Y2Ru2GeSi (Pmn21)

The starting structure is that of LuRuSi (Pnma), with Lu replaced by Y and half of the Si replaced by Ge in one ordered arrangement.

Structure relaxed by PBE in the program VASP. Relaxed separately: the machine-learned potential PET-OMat-S.

Computing times, on virtual CPUs of a shared server
Method | k-points | One run
PBE (VASP) | 7×5×5 | 3.5 min on 4 CPUs
PET-OMat-S | n/a | under 1 s on 1 CPU
One run is the wall time to compute the 12-atom cell from scratch, at fixed geometry with those k-points, plus any analysis of its bands, orbitals and charges, which differs between methods.

The density of states is a broadened average over interpolated bands, and can be 20% or more from the value at the Fermi level itself. The k-mesh alone can make changes of about 3% in the density of states, so its trend here is hardly resolved.

Property | Method and value
Formation energy (eV/atom) | PBE gives −0.761, PET-OMat-S gives −0.768
Volume per atom (Å³) | PBE gives 18.46, PET-OMat-S gives 18.45
Bulk modulus (GPa) | PET-OMat-S gives 121
Density of states within 0.4 eV of E_F (states/eV per atom) | PBE gives 0.68

It has no band gap in PBE, and the states at the Fermi level are mainly Ru d and Y d.

At 0 K, PET-OMat-S finds no imaginary vibration in a supercell of 24 atoms.

The crystal is orthorhombic (Pmn21). Its primitive cell in POSCAR format:
Y2Ru2GeSi
1.0
4.3642 0 0
0 0 -7.0352
0 7.2144 0
Si Ge Y Ru
2 2 4 4
Direct
0.5 0.0525 0.106
0 0.9475 0.606
0.5 0.5492 0.3932
0 0.4508 0.8932
0.5 0.7412 0.8115
0 0.2588 0.3115
0.5 0.2337 0.6899
0 0.7663 0.1899
0 0.6034 0.5654
0.5 0.3966 0.0654
0 0.0896 0.934
0.5 0.9104 0.434